Relaxed structures: RbHg2InTe4

In RbHg2InTe4, every In atom was replaced by Al, Sc or Ga. Each began in the structure of RbHg2InTe4, and the atoms and the lattice relaxed within its symmetry.

RbHg2InTe4 (I222), relaxed in LDA (VASP):
{"group": "I222", "cell": {"a": 7.299, "b": 8.568, "c": 8.951}, "sites": [["Hg", "4j", 0, 0.5, 0.1746], ["In", "2c", 0, 0, 0.5], ["Rb", "2a", 0, 0, 0], ["Te", "8k", 0.2173, 0.1948, 0.3249]]}

RbHg2AlTe4 (I222), relaxed in PBEsol (GPAW):
{"group": "I222", "cell": {"a": 7.177, "b": 8.657, "c": 9.178}, "sites": [["Al", "2c", 0, 0, 0.5], ["Hg", "4j", 0, 0.5, 0.1732], ["Rb", "2a", 0, 0, 0], ["Te", "8k", 0.2051, 0.1866, 0.3399]]}

RbHg2AlTe4 (I222), relaxed in LDA (VASP):
{"group": "I222", "cell": {"a": 7.162, "b": 8.462, "c": 8.913}, "sites": [["Al", "2c", 0, 0, 0.5], ["Hg", "4j", 0, 0.5, 0.1738], ["Rb", "2a", 0, 0, 0], ["Te", "8k", 0.2052, 0.1909, 0.3378]]}

RbHg2ScTe4 (I222), relaxed in PBEsol (GPAW):
{"group": "I222", "cell": {"a": 7.153, "b": 8.869, "c": 9.32}, "sites": [["Hg", "4j", 0, 0.5, 0.1671], ["Rb", "2a", 0, 0, 0], ["Sc", "2c", 0, 0, 0.5], ["Te", "8k", 0.2122, 0.1903, 0.3262]]}

RbHg2ScTe4 (I222), relaxed in LDA (VASP):
{"group": "I222", "cell": {"a": 7.082, "b": 8.672, "c": 9.087}, "sites": [["Hg", "4j", 0, 0.5, 0.166], ["Rb", "2a", 0, 0, 0], ["Sc", "2c", 0, 0, 0.5], ["Te", "8k", 0.2108, 0.1953, 0.3235]]}

RbHg2GaTe4 (I222), relaxed in PBEsol (GPAW):
{"group": "I222", "cell": {"a": 7.192, "b": 8.619, "c": 9.17}, "sites": [["Ga", "2c", 0, 0, 0.5], ["Hg", "4j", 0, 0.5, 0.1741], ["Rb", "2a", 0, 0, 0], ["Te", "8k", 0.205, 0.1865, 0.339]]}

RbHg2GaTe4 (I222), relaxed in LDA (VASP):
{"group": "I222", "cell": {"a": 7.176, "b": 8.418, "c": 8.889}, "sites": [["Ga", "2c", 0, 0, 0.5], ["Hg", "4j", 0, 0.5, 0.1748], ["Rb", "2a", 0, 0, 0], ["Te", "8k", 0.2046, 0.1905, 0.3375]]}

RbHg2GaTe4 (I222), relaxed in HSE06 (VASP):
{"group": "I222", "cell": {"a": 7.22, "b": 8.927, "c": 9.65}, "sites": [["Ga", "2c", 0, 0, 0.5], ["Hg", "4j", 0, 0.5, 0.1716], ["Rb", "2a", 0, 0, 0], ["Te", "8k", 0.2046, 0.1776, 0.3437]]}

RbHg2GaTe4 (I222), held on the lattice of RbHg2InTe4, relaxed in r2SCAN (VASP):
{"group": "I222", "cell": {"a": 7.417, "b": 9.008, "c": 9.528}, "sites": [["Ga", "2c", 0, 0, 0.5], ["Hg", "4j", 0, 0.5, 0.1687], ["Rb", "2a", 0, 0, 0], ["Te", "8k", 0.2065, 0.1741, 0.3425]]}

RbHg2GaTe4 (I222), held on the lattice of RbHg2InTe4, relaxed in PBEsol (GPAW):
{"group": "I222", "cell": {"a": 7.324, "b": 8.754, "c": 9.219}, "sites": [["Ga", "2c", 0, 0, 0.5], ["Hg", "4j", 0, 0.5, 0.1725], ["Rb", "2a", 0, 0, 0], ["Te", "8k", 0.2066, 0.1812, 0.3392]]}

RbHg2GaTe4 (I222), held on the lattice of RbHg2InTe4, relaxed in LDA (VASP):
{"group": "I222", "cell": {"a": 7.299, "b": 8.567, "c": 8.951}, "sites": [["Ga", "2c", 0, 0, 0.5], ["Hg", "4j", 0, 0.5, 0.1736], ["Rb", "2a", 0, 0, 0], ["Te", "8k", 0.2062, 0.1851, 0.3376]]}

RbHg2GaTe4 (I222), held on the lattice of RbHg2InTe4, relaxed in HSE06 (VASP):
{"group": "I222", "cell": {"a": 7.383, "b": 9.083, "c": 9.709}, "sites": [["Ga", "2c", 0, 0, 0.5], ["Hg", "4j", 0, 0.5, 0.1689], ["Rb", "2a", 0, 0, 0], ["Te", "8k", 0.2062, 0.1713, 0.3437]]}
